Monoclinic Zr2TiSe3H3I3 from first principles

This crystal was derived from ZrSeHI (R3m) by replacing 33.3% of the Zr by Ti in an ordered pattern.

We optimised the atoms and lattice with plane-wave HSE06+D3 in VASP, keeping the symmetry. For comparison we relaxed it with r2SCAN+D3(BJ) (our DFT code) and the machine-learned potential PET-OMAD-S+D3(BJ).

Computing times, on virtual CPUs of a shared AMD EPYC server
Method | k-points | One run
HSE06+D3 (VASP) | 2×2×2 | not given
r2SCAN+D3(BJ) (our DFT code) | 5×5×4 | 1.9 min on 1 CPU
r2SCAN+rVV10 (VASP) | 5×5×4 | not given
MS-B86bl (VASP) | 5×5×4 | not given
DD-RSH-CAM (VASP) | 3×3×2 | not given
PET-OMAD-S+D3(BJ) | n/a | under 1 s on 1 CPU
One run is the wall time to compute the 12-atom cell from scratch, at fixed geometry with those k-points, plus any analysis of its bands, orbitals and charges, which differs between methods. One run of DD-RSH-CAM (VASP) leaves out the run for its permittivity. Semilocal runs correct the energies, forces and stresses of HSE06+D3 (VASP) for a coarse k-mesh, and a single run's time leaves them out.

Spin-orbit coupling is left out of the properties listed below, though the crystal holds I. The formation energy's elemental references include the I2 molecule. HSE06+D3 (VASP): In tests on layered crystals, this functional mostly had a layer's own lattice within 1%, but put the layers 2 to 3% too far apart. The HSE06+D3 k-mesh is coarse, which can put its gap about 0.1 eV off.

data_Zr2TiSe3H3I3
_symmetry_space_group_name_H-M 'Cm'
_symmetry_Int_Tables_number 8
_cell_length_a 6.241
_cell_length_b 10.81
_cell_length_c 7.379
_cell_angle_alpha 90
_cell_angle_beta 106.38
_cell_angle_gamma 90
loop_
_atom_site_label
_atom_site_fract_x
_atom_site_fract_y
_atom_site_fract_z
H1 0.6725 0 0.9837
H2 0.1556 0.1612 0.9836
Se1 0.4175 0.3396 0.2335
Se2 0.3986 0 0.2337
Ti1 0.0002 0 0.0004
Zr1 0 0.3333 0.0001
I1 0.2309 0 0.7075
I2 0.2378 0.3357 0.7066

Property | HSE06+D3 | r2SCAN+D3(BJ) | PET-OMAD-S+D3(BJ)
Band gap (eV) | 1.86 | 1.28 | n/a
Formation energy (eV/atom) | n/a | −1.118 | −1.094
Volume per atom (Å³) | 19.90 | 20.03 | 18.22
Bulk modulus (GPa) | n/a | n/a | 54
Harmonic-mean electron mass (m_e) | n/a | 1.056 | n/a

In HSE06+D3 the gap is indirect; the conduction edge is mainly Ti d.

At 0 K, HSE06+D3 finds no imaginary vibration at the zone centre. Its HSE06+D3 energy of mixing from ZrSeHI and TiSeHI in the R3m structure is +11 meV/atom.